Relaxed structures: LuPO4

In LuPO4, a fraction x of the P atoms was replaced by V. Every composition used one cell of 12 atoms with 2 of these sites, and the atoms and the lattice relaxed.

Lu2VPO8 (I-4m2), relaxed in LDA (GPAW):
{"group": "I-4m2", "cell": {"a": 6.833, "c": 6.005}, "sites": [["Lu", "2a", 0, 0, 0], ["Lu", "2c", 0, 0.5, 0.25], ["O", "8i", 0, 0.1768, 0.3382], ["O", "8i", 0, 0.3125, 0.9306], ["P", "2b", 0, 0, 0.5], ["V", "2d", 0, 0.5, 0.75]]}
